Relaxed structures: Rh2Ga5

One point defect at a time was put into Rh2Ga5: Ga vacancy (12-fold site); Ga vacancy (9-fold site); Ga-on-Rh antisite. The perfect cell has 28 atoms. Its lattice was held, and the atoms relaxed.

A neutral Ga vacancy (12-fold site) in Rh2Ga5 (P-1), 28-atom cell, relaxed in r2SCAN:
27
Lattice="-6.5339 2.3763 0.0187 1.7242 4.7525 -7.1532 1.7242 -4.7525 -7.1532" pbc="T T T"
Rh -1.788 1.708 -13.757
Ga 0.217 0.412 -13.183
Ga -3.505 3.212 -12.495
Ga -0.745 2.842 -11.864
Rh 1.313 -0.697 -11.276
Ga -2.784 0.73 -11.297
Ga 1.294 1.668 -10.181
Rh -2.696 3.08 -10.151
Ga -0.647 -0.396 -9.618
Ga 2.142 -0.843 -8.983
Ga -1.532 1.963 -8.28
Ga -3.615 -0.792 -7.736
Rh 0.495 0.705 -7.704
Ga -3.601 4.113 -7.728
Ga 0.702 3.123 -6.865
Rh -3.502 1.721 -6.713
Ga 0.559 -1.643 -6.634
Ga -1.527 0.41 -6.043
Ga -5.207 3.085 -5.35
Ga -2.427 2.744 -4.711
Rh -0.43 -0.681 -4.126
Ga -4.744 0.737 -3.446
Ga -0.334 1.566 -2.998
Rh -4.386 3.124 -3.039
Ga -2.266 -0.499 -2.395
Ga -3.338 1.954 -1.136
Rh -1.275 0.741 -0.531

A neutral Ga vacancy (12-fold site) in Rh2Ga5 (P-1), 28-atom cell, relaxed in PBEsol:
27
Lattice="-6.4984 2.369 -0.0231 1.6692 4.7379 -7.0956 1.6692 -4.7379 -7.0956" pbc="T T T"
Rh -1.871 1.689 -13.683
Ga 0.136 0.396 -13.082
Ga -3.56 3.201 -12.448
Ga -0.78 2.786 -11.793
Rh 1.244 -0.689 -11.168
Ga -2.805 0.733 -11.219
Ga 1.263 1.708 -10.065
Rh -2.751 3.073 -10.11
Ga -0.732 -0.384 -9.537
Ga 2.075 -0.838 -8.875
Ga -1.614 1.964 -8.211
Ga -3.612 -0.791 -7.707
Ga -3.604 4.099 -7.711
Rh 0.428 0.705 -7.639
Ga 0.626 3.117 -6.811
Ga 0.464 -1.643 -6.569
Rh -3.573 1.696 -6.614
Ga -1.584 0.387 -5.99
Ga 1.248 0.808 -5.314
Ga -2.435 2.736 -4.671
Rh -0.44 -0.678 -4.094
Ga -4.623 0.735 -3.761
Ga -0.381 1.582 -2.971
Rh -4.413 3.101 -3.024
Ga -2.283 -0.507 -2.396
Ga -3.334 1.893 -1.187
Rh -1.249 0.734 -0.555

A neutral Ga vacancy (9-fold site) in Rh2Ga5 (P-1), 28-atom cell, relaxed in r2SCAN:
27
Lattice="-6.5339 2.3763 0.0187 1.7242 4.7525 -7.1532 1.7242 -4.7525 -7.1532" pbc="T T T"
Rh -1.883 1.609 -13.809
Ga 0.182 0.621 -13.026
Ga -3.332 3.153 -12.489
Rh 1.32 -0.66 -11.277
Ga -2.601 0.823 -11.278
Ga 1.307 1.732 -10.402
Rh -2.767 3.086 -10.097
Ga -0.665 -0.352 -9.595
Ga 2.094 -0.792 -8.927
Ga -1.56 2.002 -8.21
Ga -3.625 -0.757 -7.698
Ga -3.645 4.013 -7.689
Rh 0.433 0.665 -7.633
Ga 0.463 -1.665 -6.551
Rh -3.566 1.663 -6.591
Ga 0.428 3.118 -6.611
Ga -1.709 0.104 -5.974
Ga -5.187 3.262 -5.348
Ga -2.364 2.722 -4.71
Rh -0.295 -0.623 -4.129
Ga -4.432 0.719 -4.045
Ga -0.262 1.688 -3.089
Rh -4.362 3.087 -3.026
Ga -2.326 -0.492 -2.581
Ga 0.398 -0.784 -1.806
Ga -3.294 1.942 -1.121
Rh -1.281 0.69 -0.498

A neutral Ga vacancy (9-fold site) in Rh2Ga5 (P-1), 28-atom cell, relaxed in PBEsol:
27
Lattice="-6.4984 2.369 -0.0231 1.6692 4.7379 -7.0956 1.6692 -4.7379 -7.0956" pbc="T T T"
Rh -1.96 1.622 -13.724
Ga 0.107 0.707 -12.877
Ga -3.405 3.178 -12.434
Rh 1.261 -0.663 -11.201
Ga -2.622 0.822 -11.22
Ga 1.198 1.714 -10.253
Rh -2.823 3.08 -10.051
Ga -0.724 -0.388 -9.517
Ga 2.042 -0.817 -8.861
Ga -1.605 1.982 -8.182
Ga -3.621 -0.754 -7.696
Rh 0.394 0.669 -7.6
Ga -3.629 4.009 -7.644
Rh -3.602 1.658 -6.565
Ga 0.353 3.115 -6.567
Ga 0.4 -1.662 -6.524
Ga -1.753 0.088 -5.932
Ga -5.212 3.285 -5.35
Ga -2.374 2.745 -4.733
Rh -0.307 -0.637 -4.113
Ga -4.405 0.717 -4.06
Ga -0.339 1.668 -3.051
Rh -4.378 3.079 -3.039
Ga -2.331 -0.505 -2.583
Ga 0.388 -0.818 -1.792
Ga -3.288 1.898 -1.168
Rh -1.264 0.69 -0.52

A neutral Ga-on-Rh antisite in Rh2Ga5 (P-1), 28-atom cell, relaxed in r2SCAN:
28
Lattice="-6.5339 2.3763 0.0187 1.7242 4.7525 -7.1532 1.7242 -4.7525 -7.1532" pbc="T T T"
Rh -1.761 1.623 -13.8
Ga -3.412 3.199 -12.543
Ga -0.614 2.496 -11.791
Ga -2.69 0.689 -11.389
Rh 1.412 -0.705 -11.229
Ga -2.809 3.105 -10.071
Ga 1.249 1.652 -10.014
Ga -0.724 -0.17 -9.721
Ga 1.816 -1.023 -8.798
Ga -1.507 -2.649 -8.264
Ga -1.506 2.251 -8.048
Ga -3.525 -0.75 -7.746
Rh 0.367 0.72 -7.648
Ga -3.733 4.023 -7.579
Rh -3.506 1.661 -6.64
Ga 0.443 -1.678 -6.489
Ga 0.552 3.134 -6.531
Ga -1.449 5.02 -6.107
Ga -1.593 0.229 -6.033
Ga 1.254 0.739 -5.368
Ga -2.342 2.73 -4.689
Ga -4.368 0.765 -4.258
Rh -0.434 -0.793 -4.081
Ga -0.268 1.627 -3.11
Rh -4.355 3.116 -3.077
Ga -2.399 -0.076 -2.644
Ga -6.052 1.593 -1.797
Rh -1.243 0.739 -0.563

A neutral Ga-on-Rh antisite in Rh2Ga5 (P-1), 28-atom cell, relaxed in PBEsol:
28
Lattice="-6.4984 2.369 -0.0231 1.6692 4.7379 -7.0956 1.6692 -4.7379 -7.0956" pbc="T T T"
Rh -1.848 1.624 -13.72
Ga -3.481 3.218 -12.481
Ga -0.697 2.529 -11.744
Ga -2.734 0.679 -11.332
Rh 1.329 -0.699 -11.155
Ga 1.146 1.649 -9.959
Ga -2.881 3.072 -10.013
Ga -0.8 -0.177 -9.637
Ga 1.761 -1.034 -8.74
Ga -1.529 -2.637 -8.237
Ga -1.524 2.262 -8.019
Ga -3.524 -0.741 -7.719
Rh 0.328 0.716 -7.596
Ga -3.738 4.013 -7.549
Rh -3.536 1.656 -6.629
Ga 0.497 3.123 -6.475
Ga 0.379 -1.672 -6.448
Ga -1.485 5.019 -6.07
Ga -1.625 0.25 -5.984
Ga 1.216 0.742 -5.325
Ga -2.36 2.726 -4.687
Ga -4.345 0.755 -4.242
Rh -0.444 -0.795 -4.057
Ga -0.331 1.616 -3.096
Rh -4.367 3.106 -3.082
Ga -2.416 -0.136 -2.6
Ga -6.016 1.561 -1.827
Rh -1.213 0.741 -0.58
